Relaxed structures from a DFT study of interstitial Mo in Y2O3 (Ia-3)

They can include metastable forms and reference structures, such as a clean host or a free molecule. Learned potentials proposed many of the starting structures, and made any amorphous part.

A periodic cell (MoO48Y32, charge +4, atomic moments summing to 1.8 μB), relaxed in r2SCAN:
81
Lattice="0 0 -10.6087 0 10.6087 0 10.6087 0 0" pbc="T T T"
O 3.814 1.387 -9.587
O 6.773 3.939 -9.638
O 1.532 6.669 -9.548
O 4.195 9.111 -9.271
O 8.792 9.17 -9.347
O 9.547 1.503 -9.235
O 1.066 3.796 -9.224
O 3.944 4.297 -9.152
O 6.568 7.049 -9.183
O 1.345 9.62 -9.152
O 6.655 1.102 -9.117
O 9.199 6.553 -8.887
Y 5.254 2.666 -8.324
Y 0.286 7.954 -8.248
Y 2.983 0.047 -7.986
Y 7.688 5.022 -7.998
Mo 7.965 7.951 -7.963
Y 8.244 0.27 -7.928
Y 2.341 5.246 -7.941
Y 5.036 7.948 -7.678
Y 0.07 2.626 -7.604
O 6.732 9.348 -7.04
O 1.379 0.996 -6.776
O 9.278 4.189 -6.81
O 3.979 6.281 -6.775
O 4.257 1.496 -6.703
O 6.385 3.789 -6.692
O 1.131 6.791 -6.656
O 9.362 8.854 -6.742
O 7.143 6.73 -6.579
O 3.789 9.233 -6.379
O 9.16 1.354 -6.288
O 1.509 3.906 -6.34
Y 5.25 0.023 -5.303
Y 2.654 2.295 -5.301
Y 7.988 2.979 -5.263
Y 5.304 5.226 -5.277
Y 0.027 5.284 -5.294
Y 0.039 0.005 -5.25
Y 2.688 7.592 -5.25
Y 7.95 8.257 -5.033
O 6.779 1.364 -4.314
O 3.847 3.917 -4.289
O 1.512 9.211 -4.258
O 9.122 6.649 -4.201
O 6.292 9.145 -3.951
O 1.033 1.463 -3.93
O 9.59 3.805 -3.918
O 4.32 6.76 -3.942
O 3.933 1.019 -3.84
O 6.707 4.243 -3.811
O 1.407 6.328 -3.815
O 9.248 9.542 -3.792
Y 5.306 2.638 -3.008
Y 0.06 7.928 -2.99
Y 2.311 0.002 -2.654
Y 7.605 0.052 -2.677
Y 3.013 5.29 -2.664
Y 8.326 5.239 -2.641
Y 0.016 2.654 -2.311
Y 5.263 7.972 -2.327
O 9.226 1.049 -1.506
O 1.39 4.274 -1.479
O 6.685 6.358 -1.525
O 3.917 9.573 -1.503
O 6.342 1.487 -1.4
O 4.29 3.828 -1.389
O 9.639 6.755 -1.367
O 1.004 9.14 -1.376
O 3.811 6.689 -1.059
O 6.81 9.252 -1.117
O 1.477 1.375 -1.029
O 9.153 3.927 -1.003
Y 7.982 7.644 -0.283
Y 7.943 2.313 -0.055
Y 5.283 5.286 -0.07
Y 2.636 8.309 -0.067
Y 5.296 0.009 -0.024
Y 0.02 0.065 -0.04
Y 2.669 2.997 -0.017
Y 0.073 5.269 -0.015

A periodic cell (MoO48Y32, charge +2, atomic moments summing to 1.8 μB), relaxed in r2SCAN:
81
Lattice="0 0 -10.6087 0 10.6087 0 10.6087 0 0" pbc="T T T"
Y 0.038 5.29 -10.607
O 3.821 1.389 -9.583
O 6.783 3.926 -9.612
O 1.541 6.668 -9.563
O 9.04 9.179 -9.443
O 4.231 9.114 -9.255
O 9.563 1.508 -9.239
O 1.058 3.801 -9.228
O 6.509 6.921 -9.214
O 1.392 9.605 -9.152
O 6.669 1.067 -9.119
O 3.946 4.289 -9.137
O 9.222 6.496 -9.049
Y 5.286 2.661 -8.32
Y 0.203 7.963 -8.296
Y 2.997 0.034 -7.98
Y 7.654 5.156 -7.979
Mo 7.965 7.951 -7.963
Y 8.278 0.137 -7.947
Y 2.326 5.259 -7.947
Y 0.037 2.632 -7.608
Y 5.119 7.939 -7.63
O 6.71 9.406 -6.877
O 1.378 1.004 -6.789
O 9.263 4.226 -6.808
O 3.932 6.296 -6.775
O 4.265 1.491 -6.7
O 6.369 3.786 -6.688
O 1.091 6.787 -6.672
O 9.421 8.98 -6.712
O 6.892 6.723 -6.483
O 3.781 9.233 -6.363
O 9.15 1.366 -6.314
O 1.503 3.902 -6.343
Y 5.285 0.002 -5.32
Y 2.657 2.29 -5.304
Y 7.98 2.982 -5.291
Y 0.018 5.287 -5.306
Y 5.326 5.274 -5.308
Y 2.668 7.59 -5.273
Y 0.01 10.593 -5.289
Y 7.93 8.269 -5.097
O 6.788 1.37 -4.3
O 3.84 3.922 -4.287
O 1.498 9.212 -4.266
O 9.12 6.651 -4.232
O 1.03 1.461 -3.935
O 9.587 3.796 -3.924
O 4.302 6.781 -3.937
O 6.306 9.152 -3.913
O 3.933 1.021 -3.835
O 6.703 4.251 -3.822
O 1.402 6.327 -3.818
O 9.238 9.546 -3.786
Y 5.307 2.648 -3.016
Y 0.046 7.931 -3
Y 2.303 -0.001 -2.658
Y 7.605 0.045 -2.663
Y 8.326 5.246 -2.655
Y 3.021 5.293 -2.66
Y 0.017 2.644 -2.302
Y 5.277 7.969 -2.317
O 9.229 1.041 -1.496
O 1.391 4.271 -1.483
O 6.694 6.354 -1.531
O 3.921 9.573 -1.5
O 6.345 1.496 -1.394
O 4.294 3.831 -1.384
O 9.625 6.748 -1.404
O 1.021 9.12 -1.381
O 3.825 6.689 -1.051
O 6.812 9.249 -1.087
O 1.484 1.371 -1.031
O 9.144 3.921 -1.018
Y 8.001 7.631 -0.22
Y 5.306 0.005 -0.012
Y 10.606 0.018 -0.01
Y 7.952 2.31 -0.028
Y 2.667 3.003 -0.014
Y 5.313 5.307 -0.029
Y 2.655 8.31 -0.045

A periodic cell (MoO48Y32), relaxed in r2SCAN:
81
Lattice="0 0 -10.6087 0 10.6087 0 10.6087 0 0" pbc="T T T"
Y 0.001 5.319 -10.595
Y 5.314 10.599 -10.6
Y 10.598 10.608 -10.593
O 3.81 1.389 -9.574
O 6.78 3.909 -9.596
O 1.523 6.67 -9.562
O 9.133 9.207 -9.486
O 4.22 9.123 -9.254
O 9.559 1.52 -9.242
O 1.042 3.809 -9.223
O 6.424 6.779 -9.207
O 6.659 1.083 -9.124
O 3.927 4.277 -9.123
O 9.207 6.426 -9.131
O 1.395 9.598 -9.132
Y 5.284 2.663 -8.311
Y 0.095 7.944 -8.267
Y 2.991 0.021 -7.968
Y 8.267 0.09 -7.966
Mo 7.954 7.959 -7.96
Y 7.645 5.209 -7.945
Y 2.313 5.282 -7.944
Y 0.02 2.639 -7.601
Y 5.209 7.967 -7.644
O 1.377 1.025 -6.789
O 9.255 4.217 -6.788
O 3.91 6.314 -6.78
O 6.705 9.485 -6.78
O 4.263 1.493 -6.688
O 6.351 3.781 -6.67
O 1.085 6.787 -6.657
O 9.487 9.131 -6.705
O 6.78 6.705 -6.427
O 3.782 9.241 -6.35
O 9.132 1.393 -6.316
O 1.494 3.913 -6.338
Y 2.654 2.295 -5.302
Y 7.97 2.99 -5.281
Y 5.317 5.305 -5.319
Y 10.597 5.313 -5.313
Y 2.663 7.601 -5.283
Y 5.302 10.592 -5.314
Y 10.593 10.595 -5.305
Y 7.969 8.266 -5.209
O 6.788 1.376 -4.279
O 3.818 3.923 -4.269
O 1.492 9.223 -4.263
O 9.124 6.657 -4.217
O 1.035 1.485 -3.924
O 9.575 3.807 -3.913
O 4.278 6.788 -3.927
O 6.316 9.131 -3.909
O 3.923 1.034 -3.816
O 6.688 4.262 -3.81
O 1.39 6.337 -3.809
O 9.242 9.562 -3.781
Y 5.303 2.653 -3.008
Y 0.021 7.942 -2.99
Y 2.295 -0.001 -2.654
Y 7.6 0.02 -2.664
Y 3.009 5.302 -2.649
Y 8.31 5.282 -2.64
Y 0.001 2.648 -2.295
Y 5.282 7.968 -2.313
O 9.223 1.04 -1.492
O 1.38 4.269 -1.486
O 6.67 6.35 -1.521
O 3.913 9.573 -1.494
O 6.338 1.494 -1.39
O 4.269 3.817 -1.38
O 9.595 6.78 -1.393
O 1.025 9.122 -1.376
O 6.788 9.253 -1.085
O 1.486 1.379 -1.034
O 9.126 3.927 -1.024
O 3.812 6.688 -1.04
Y 7.944 7.644 -0.091
Y 7.942 2.314 -0.023
Y 2.65 3.007 -0.001
Y 5.318 5.314 0.001
Y 2.64 8.31 -0.02

A periodic cell (MoO48Y32, charge +6), relaxed in r2SCAN:
81
Lattice="0 0 -10.6087 0 10.6087 0 10.6087 0 0" pbc="T T T"
O 3.803 1.4 -9.576
O 6.777 3.979 -9.639
O 1.502 6.677 -9.524
O 4.156 9.118 -9.287
O 8.695 9.144 -9.271
O 9.523 1.504 -9.236
O 1.056 3.791 -9.22
O 3.936 4.318 -9.159
O 6.624 1.147 -9.12
O 6.636 7.216 -9.143
O 1.322 9.64 -9.137
O 9.143 6.636 -8.699
Y 5.219 2.69 -8.315
Y 0.368 7.963 -8.202
Y 2.971 0.073 -7.983
Y 7.711 4.936 -7.965
Mo 7.957 7.953 -7.953
Y 8.202 0.376 -7.945
Y 2.33 5.228 -7.929
Y 4.929 7.942 -7.709
Y 0.084 2.612 -7.598
O 6.768 9.274 -7.216
O 1.367 0.984 -6.753
O 9.287 4.155 -6.793
O 3.978 6.267 -6.774
O 9.275 8.696 -6.766
O 4.248 1.509 -6.694
O 6.39 3.799 -6.678
O 1.149 6.794 -6.625
O 7.211 6.767 -6.634
O 3.801 9.234 -6.388
O 9.137 1.326 -6.271
O 1.5 3.902 -6.336
Y 5.2 0.05 -5.262
Y 2.643 2.308 -5.292
Y 5.265 5.198 -5.252
Y 0.036 5.268 -5.268
Y 0.049 0.04 -5.2
Y 7.984 2.974 -5.228
Y 2.692 7.597 -5.219
Y 7.947 8.199 -4.931
O 6.753 1.368 -4.32
O 3.827 3.915 -4.274
O 9.121 6.624 -4.152
O 1.509 9.218 -4.249
O 6.271 9.135 -3.979
O 1.03 1.476 -3.917
O 9.578 3.804 -3.902
O 4.32 6.751 -3.936
O 3.917 1.029 -3.826
O 6.695 4.249 -3.792
O 1.402 6.334 -3.803
O 9.235 9.522 -3.799
Y 5.293 2.643 -2.996
Y 0.076 7.928 -2.971
Y 7.597 0.083 -2.692
Y 2.998 5.291 -2.661
Y 2.309 0.01 -2.644
Y 8.315 5.219 -2.611
Y 0.01 2.659 -2.309
Y 5.229 7.982 -2.333
O 9.217 1.054 -1.51
O 1.388 4.272 -1.48
O 6.678 6.388 -1.502
O 3.902 9.575 -1.5
O 6.336 1.499 -1.402
O 4.275 3.825 -1.387
O 0.985 9.16 -1.368
O 9.643 6.776 -1.323
O 3.796 6.693 -1.054
O 6.792 9.286 -1.148
O 1.477 1.387 -1.03
O 9.161 3.935 -0.984
Y 7.967 7.708 -0.371
Y 0.04 0.104 -0.05
Y 7.927 2.332 -0.075
Y 5.254 5.26 -0.104
Y 2.613 8.314 -0.084
Y 5.265 0.037 -0.038
Y 2.662 2.994 -0.013
Y 0.106 5.251 -0.041

A periodic cell (MoO48Y32, charge +1, atomic moments summing to 0.8 μB), relaxed in r2SCAN:
81
Lattice="0 0 -10.6087 0 10.6087 0 10.6087 0 0" pbc="T T T"
Y 0.023 5.303 -10.6
O 3.817 1.386 -9.584
O 6.778 3.907 -9.612
O 1.536 6.672 -9.567
O 9.08 9.207 -9.462
O 4.243 9.112 -9.259
O 9.568 1.52 -9.242
O 1.056 3.806 -9.227
O 6.466 6.837 -9.22
O 1.401 9.601 -9.153
O 6.671 1.063 -9.126
O 3.939 4.28 -9.132
O 9.222 6.452 -9.078
Y 5.286 2.652 -8.321
Y 0.147 7.968 -8.288
Y 3.002 0.018 -7.978
Y 7.642 5.162 -7.98
Mo 7.966 7.951 -7.963
Y 8.29 0.132 -7.945
Y 2.321 5.273 -7.95
Y 0.038 2.64 -7.606
Y 5.175 7.934 -7.639
O 1.385 1.013 -6.795
O 9.262 4.229 -6.801
O 3.922 6.3 -6.774
O 6.71 9.45 -6.848
O 4.268 1.485 -6.7
O 6.363 3.773 -6.685
O 1.081 6.789 -6.669
O 9.466 9.065 -6.707
O 6.85 6.695 -6.464
O 3.786 9.229 -6.36
O 9.155 1.386 -6.313
O 1.507 3.906 -6.343
Y 2.662 2.287 -5.305
Y 7.979 2.988 -5.287
Y 0.016 5.293 -5.305
Y 5.329 5.286 -5.316
Y 2.667 7.592 -5.281
Y 0.005 10.588 -5.299
Y 5.3 10.597 -5.326
Y 7.949 8.274 -5.174
O 6.796 1.369 -4.294
O 3.836 3.92 -4.285
O 1.499 9.214 -4.266
O 9.129 6.655 -4.24
O 1.036 1.471 -3.933
O 9.588 3.8 -3.919
O 4.295 6.781 -3.936
O 6.317 9.139 -3.919
O 3.935 1.021 -3.833
O 6.703 4.253 -3.82
O 1.402 6.329 -3.813
O 9.245 9.553 -3.785
Y 5.307 2.647 -3.019
Y 0.035 7.936 -2.999
Y 2.302 0.001 -2.659
Y 7.608 0.024 -2.665
Y 3.022 5.292 -2.658
Y 8.324 5.268 -2.653
Y 0.016 2.645 -2.3
Y 5.288 7.964 -2.318
O 9.23 1.039 -1.498
O 1.388 4.271 -1.485
O 6.688 6.347 -1.532
O 3.921 9.571 -1.505
O 6.344 1.492 -1.399
O 4.287 3.82 -1.385
O 9.615 6.76 -1.398
O 1.027 9.12 -1.382
O 3.824 6.686 -1.051
O 6.803 9.245 -1.079
O 1.487 1.372 -1.033
O 9.136 3.922 -1.024
Y 7.983 7.627 -0.144
Y 5.308 -0.001 -0.013
Y 10.602 0.007 -0.002
Y 7.951 2.305 -0.032
Y 2.662 3.005 -0.013
Y 5.319 5.312 -0.019
Y 2.655 8.308 -0.037

A periodic cell (MoO48Y32, charge +3, atomic moments summing to 2.7 μB), relaxed in r2SCAN:
81
Lattice="0 0 -10.6087 0 10.6087 0 10.6087 0 0" pbc="T T T"
O 3.818 1.386 -9.585
O 6.774 3.924 -9.624
O 1.528 6.676 -9.556
O 8.964 9.183 -9.391
O 4.226 9.104 -9.263
O 9.559 1.514 -9.24
O 1.06 3.804 -9.226
O 6.538 6.95 -9.196
O 1.384 9.611 -9.157
O 6.667 1.082 -9.118
O 3.942 4.294 -9.141
O 9.196 6.523 -8.966
Y 5.266 2.658 -8.323
Y 0.239 7.973 -8.276
Y 2.997 0.034 -7.983
Y 7.652 5.066 -7.985
Mo 7.965 7.951 -7.963
Y 8.28 0.227 -7.941
Y 2.326 5.258 -7.944
Y 5.083 7.929 -7.65
Y 0.058 2.635 -7.604
O 6.734 9.379 -6.961
O 1.382 0.999 -6.786
O 9.266 4.21 -6.809
O 3.939 6.29 -6.77
O 4.264 1.488 -6.701
O 6.374 3.778 -6.687
O 1.096 6.798 -6.665
O 9.392 8.951 -6.73
O 6.966 6.719 -6.535
O 3.793 9.226 -6.37
O 9.159 1.369 -6.302
O 1.506 3.906 -6.342
Y 5.274 0.009 -5.313
Y 2.658 2.292 -5.303
Y 7.986 2.981 -5.27
Y 0.02 5.287 -5.3
Y 5.316 5.257 -5.295
Y 2.671 7.591 -5.261
Y 0.024 10.601 -5.271
Y 7.943 8.263 -5.077
O 6.787 1.365 -4.307
O 3.845 3.92 -4.289
O 1.503 9.213 -4.261
O 9.122 6.651 -4.22
O 1.032 1.463 -3.932
O 9.589 3.802 -3.919
O 4.308 6.772 -3.941
O 6.303 9.142 -3.936
O 3.935 1.016 -3.841
O 6.705 4.249 -3.817
O 1.401 6.328 -3.814
O 9.243 9.544 -3.791
Y 5.307 2.642 -3.013
Y 0.05 7.932 -2.993
Y 2.308 0.002 -2.655
Y 7.606 0.043 -2.671
Y 3.017 5.29 -2.662
Y 8.326 5.248 -2.647
Y 0.017 2.65 -2.305
Y 5.273 7.968 -2.324
O 9.228 1.043 -1.502
O 1.388 4.276 -1.477
O 6.69 6.356 -1.526
O 3.922 9.572 -1.504
O 6.344 1.49 -1.399
O 4.292 3.828 -1.386
O 9.627 6.758 -1.382
O 1.015 9.129 -1.377
O 3.82 6.687 -1.056
O 6.81 9.249 -1.098
O 1.479 1.373 -1.029
O 9.146 3.926 -1.011
Y 7.988 7.638 -0.241
Y 2.652 8.309 -0.058
Y 0.007 0.035 -0.023
Y 5.303 0.005 -0.018
Y 7.947 2.311 -0.048
Y 2.667 3 -0.015
Y 0.049 5.282 -0.005
Y 5.299 5.299 -0.047

A periodic cell (MoO48Y32, charge +5, atomic moments summing to 0.9 μB), relaxed in r2SCAN:
81
Lattice="0 0 -10.6087 0 10.6087 0 10.6087 0 0" pbc="T T T"
O 3.807 1.4 -9.576
O 6.784 3.995 -9.62
O 1.524 6.662 -9.549
O 4.179 9.118 -9.26
O 8.842 9.165 -9.313
O 9.524 1.517 -9.241
O 1.054 3.791 -9.218
O 3.937 4.315 -9.156
O 6.622 7.308 -9.153
O 6.632 1.144 -9.123
O 1.345 9.633 -9.145
O 9.161 6.591 -8.853
Y 5.233 2.695 -8.312
Y 0.329 7.947 -8.27
Y 2.974 0.066 -7.981
Y 8.202 0.31 -7.969
Mo 7.956 7.955 -7.956
Y 7.71 4.992 -7.943
Y 2.329 5.237 -7.931
Y 0.07 2.607 -7.6
Y 4.974 7.963 -7.642
O 6.751 9.319 -7.059
O 1.366 0.987 -6.756
O 9.28 4.158 -6.789
O 3.959 6.278 -6.766
O 9.29 8.601 -6.759
O 4.25 1.511 -6.694
O 6.387 3.785 -6.671
O 1.125 6.793 -6.651
O 7.069 6.746 -6.599
O 3.78 9.248 -6.363
O 9.128 1.308 -6.292
O 1.496 3.902 -6.336
Y 5.228 0.04 -5.278
Y 2.647 2.306 -5.294
Y 5.284 5.224 -5.268
Y 0.024 5.276 -5.284
Y 0.043 0.04 -5.206
Y 7.981 2.963 -5.238
Y 2.673 7.595 -5.234
Y 7.889 8.202 -4.968
O 6.759 1.369 -4.308
O 3.83 3.923 -4.28
O 1.499 9.221 -4.25
O 9.102 6.629 -4.182
O 1.026 1.472 -3.915
O 9.581 3.798 -3.909
O 4.317 6.766 -3.933
O 6.26 9.153 -3.936
O 3.918 1.028 -3.829
O 6.695 4.25 -3.798
O 1.395 6.334 -3.814
O 9.216 9.524 -3.821
Y 5.294 2.643 -3.004
Y 0.058 7.931 -2.992
Y 7.594 0.075 -2.679
Y 2.996 5.296 -2.663
Y 2.309 0.006 -2.639
Y 8.318 5.226 -2.624
Y 0.01 2.659 -2.3
Y 5.246 7.979 -2.31
O 9.217 1.052 -1.504
O 1.385 4.275 -1.474
O 6.696 6.386 -1.482
O 3.909 9.577 -1.488
O 6.331 1.504 -1.395
O 4.278 3.83 -1.389
O 9.653 6.758 -1.367
O 0.987 9.145 -1.37
O 3.805 6.69 -1.052
O 6.81 9.282 -1.121
O 1.473 1.379 -1.023
O 9.154 3.932 -0.996
Y 8.023 7.709 -0.335
Y 7.93 2.339 -0.065
Y 5.26 5.263 -0.097
Y 2.63 8.316 -0.069
Y 5.279 0.026 -0.02
Y 0.019 0.077 -0.034
Y 2.657 2.996 -0.01
Y 0.076 5.262 -0.025

A periodic cell (MoO48Y32, charge +6), relaxed in r2SCAN:
81
Lattice="0 0 -10.6087 0 10.6087 0 10.6087 0 0" pbc="T T T"
Y 7.909 7.555 -10.585
O 6.785 3.934 -9.551
O 3.225 1.366 -9.474
O 1.495 6.699 -9.528
O 9.076 9.154 -9.506
Mo 1.263 1.261 -9.36
O 9.953 1.31 -9.316
O 1.299 9.95 -9.303
O 1.146 3.217 -9.243
O 3.909 4.244 -9.191
O 6.346 6.812 -9.215
O 4.233 9.147 -9.191
O 6.7 1.087 -9.118
O 9.263 6.283 -9.103
Y 5.331 2.708 -8.241
Y 10.551 7.863 -8.243
Y 2.374 5.331 -7.908
Y 7.572 5.334 -7.94
Y 8.286 10.561 -7.91
Y 3.202 10.405 -7.731
Y 5.364 7.915 -7.576
O 1.376 1.149 -7.402
Y 10.405 2.887 -7.415
O 3.932 6.317 -6.808
O 6.713 9.573 -6.798
O 4.246 1.423 -6.704
O 6.317 3.805 -6.683
O 9.138 4.405 -6.686
O 1.065 6.784 -6.679
O 9.597 9.137 -6.653
O 9.151 1.424 -6.382
O 1.424 3.911 -6.37
O 6.8 6.696 -6.329
O 3.927 9.137 -6.21
Y 2.708 2.374 -5.284
Y 7.915 3.04 -5.25
Y 5.329 5.329 -5.284
Y 2.674 7.572 -5.278
Y 7.957 8.281 -5.287
Y 5.371 10.605 -5.258
Y 10.606 5.356 -5.241
Y 10.527 10.597 -5.218
O 6.813 1.399 -4.27
O 3.805 3.932 -4.297
O 1.509 9.263 -4.331
O 9.122 6.701 -4.23
O 1.087 1.497 -3.917
O 9.574 3.816 -3.9
O 4.285 6.801 -3.917
O 6.383 9.121 -3.914
O 3.933 1.065 -3.828
O 6.698 4.286 -3.814
O 1.4 6.344 -3.8
O 9.268 9.609 -3.748
Y 0.029 7.909 -3.059
Y 5.335 2.675 -3.045
Y 7.551 0.028 -2.704
Y 8.281 5.328 -2.657
Y 3.041 5.366 -2.697
Y 2.368 10.551 -2.747
Y 10.563 2.704 -2.325
Y 5.328 7.958 -2.332
O 9.151 1.109 -1.542
O 4.405 3.926 -1.476
O 1.424 4.234 -1.464
O 6.701 6.384 -1.492
O 1.107 9.071 -1.461
O 3.96 9.596 -1.477
O 6.28 1.512 -1.352
O 9.608 6.865 -1.346
O 9.136 3.961 -1.017
O 3.818 6.714 -1.038
O 6.863 9.269 -1.003
O 1.311 1.299 -0.67
Y 10.176 10.176 -0.443
Y 2.884 3.195 -0.209
Y 7.861 2.37 -0.066
Y 10.597 5.395 -0.087
Y 2.702 8.288 -0.052
Y 5.355 5.372 -0.009
Y 5.39 10.53 -0.016

A periodic cell (MoO96Y64, charge +4, atomic moments summing to 1.8 μB), relaxed in r2SCAN:
161
Lattice="-10.6087 -10.6087 0 -10.6087 0 -10.6087 0 -10.6087 -10.6087" pbc="T T T"
O -12.415 -12.054 -19.947
O -14.646 -14.152 -19.78
O -17.274 -16.915 -19.742
Mo -13.261 -13.261 -18.565
Y -12.982 -10.333 -18.533
Y -16.187 -13.251 -18.264
Y -10.574 -7.938 -18.203
O -14.489 -11.858 -17.607
O -17.264 -14.917 -17.389
O -11.876 -12.369 -17.35
O -9.247 -9.607 -17.388
O -16.967 -19.711 -17.302
O -14.847 -17.408 -17.298
O -14.105 -14.469 -17.183
O -19.718 -17.305 -16.952
O -12.078 -9.241 -16.897
Y -13.236 -18.258 -15.878
Y -15.938 -15.984 -15.877
Y -18.583 -13.622 -15.877
Y -7.951 -8.312 -15.914
Y -10.572 -10.586 -15.849
Y -13.287 -12.944 -15.625
O -14.43 -19.833 -14.875
O -17.388 -17.287 -14.893
O -9.123 -11.991 -14.871
O -14.437 -9.246 -14.91
O -12.117 -14.554 -14.818
O -16.91 -14.439 -14.552
O -11.646 -17.405 -14.534
O -14.933 -12.071 -14.528
O -9.586 -9.134 -14.54
O -11.642 -6.802 -14.523
O -14.532 -16.956 -14.429
O -19.822 -14.877 -14.42
O -9.231 -14.878 -14.419
O -11.986 -11.661 -14.405
O -6.693 -9.558 -14.423
Y -15.918 -18.579 -13.599
Y -10.573 -13.286 -13.567
Y -18.212 -15.913 -13.255
Y -2.99 -10.588 -13.302
Y -12.894 -5.345 -13.288
Y -12.923 -15.934 -13.22
Y -13.628 -10.569 -13.233
Y -8.295 -10.603 -13.249
Y -5.34 -13.237 -12.955
Y -10.604 -18.552 -12.922
Y -15.93 -13.262 -12.891
Y -10.607 -7.962 -12.907
O -11.989 -20.175 -12.093
O -9.22 -16.964 -12.099
O -14.539 -14.86 -12.108
O -17.308 -11.646 -12.101
O -6.682 -11.644 -12.102
O -11.998 -9.553 -12.114
O -9.234 -6.328 -12.087
O -11.643 -14.43 -11.973
O -20.22 -12.084 -11.969
O -9.57 -12.092 -11.993
O -14.879 -9.112 -11.998
O -4.267 -9.117 -11.988
O -6.353 -6.794 -11.999
O -11.589 -3.843 -11.993
O -17.422 -14.525 -11.663
O -6.79 -14.531 -11.651
O -14.428 -11.977 -11.662
O -3.796 -11.968 -11.703
O -9.118 -9.221 -11.66
O -12.092 -17.297 -11.646
O -12.084 -6.668 -11.612
Y -13.234 -2.97 -10.897
Y -10.584 -21.148 -10.645
Y -7.962 -18.211 -10.608
Y -15.91 -15.903 -10.609
Y -10.609 -15.91 -10.597
Y -13.255 -13.596 -10.602
Y -18.547 -12.9 -10.644
Y -7.998 -12.921 -10.631
Y -15.916 -10.608 -10.605
Y -10.62 -10.608 -10.606
Y -5.318 -10.593 -10.627
Y -13.259 -8.321 -10.624
Y -2.676 -8.265 -10.643
Y -7.945 -7.617 -10.618
Y -10.547 -5.339 -10.63
O -9.107 -14.539 -9.556
O -12.106 -11.979 -9.563
O -17.412 -9.217 -9.569
O -6.797 -9.229 -9.576
O -14.444 -6.673 -9.624
O -3.821 -6.67 -9.574
O -9.093 -3.934 -9.55
O -6.398 -12.105 -9.256
O -9.554 -17.42 -9.219
O -14.868 -14.415 -9.238
O -16.98 -12.097 -9.238
O -11.662 -9.108 -9.234
O -1.065 -9.115 -9.223
O -9.564 -6.794 -9.228
O -11.979 -14.867 -9.109
O -9.244 -11.642 -9.127
O -14.545 -9.548 -9.12
O -3.956 -9.514 -9.104
O -6.687 -6.344 -9.128
O -9.257 -0.997 -9.132
O -12.033 -4.056 -8.915
Y -10.612 -13.255 -8.291
Y -15.948 -7.976 -8.319
Y -5.329 -7.915 -8.295
Y -10.335 -2.662 -8.258
Y -8.316 -15.926 -7.959
Y -18.205 -10.596 -7.954
Y -12.926 -10.614 -7.951
Y -7.654 -10.565 -7.983
Y -13.539 -5.581 -7.988
Y -2.987 -5.3 -7.961
Y -8.259 -5.349 -7.93
Y -10.584 -7.999 -7.617
Y -5.301 -2.658 -7.622
O -14.543 -11.655 -6.804
O -9.226 -9.57 -6.785
O -11.957 -6.399 -6.809
O -1.368 -6.366 -6.793
O -6.669 -4.271 -6.786
O -9.541 -14.425 -6.674
O -11.653 -12.107 -6.675
O -6.349 -9.12 -6.685
O -4.251 -6.806 -6.679
O -9.514 -3.808 -6.657
O -6.82 -11.979 -6.363
O -3.807 -3.934 -6.35
O -6.806 -1.375 -6.356
O -12.092 -9.244 -6.339
O -9.116 -6.685 -6.337
Y -10.605 -15.914 -5.307
Y -13.266 -12.927 -5.311
Y -15.913 -10.612 -5.316
Y -10.612 -10.619 -5.303
Y -5.366 -10.574 -5.283
Y -7.968 -8.296 -5.295
Y -2.654 -7.592 -5.289
Y -10.595 -5.32 -5.286
Y -5.293 -5.305 -5.307
Y -7.915 -2.993 -5.282
O -6.794 -6.693 -4.253
O -1.485 -3.937 -4.25
O -9.1 -11.997 -4.25
O -9.559 -9.119 -3.914
O -6.343 -3.822 -3.92
O -4.269 -1.483 -3.94
O -11.983 -11.662 -3.804
O -6.679 -9.586 -3.826
O -3.915 -6.36 -3.799
Y -10.592 -13.26 -3.022
Y -5.305 -7.951 -3.006
Y -8.31 -10.609 -2.658
Y -7.617 -5.31 -2.663
O -3.926 -4.252 -1.508
O -6.327 -6.78 -1.373
O -9.133 -9.235 -1.019
Y -5.341 -5.328 -0.064
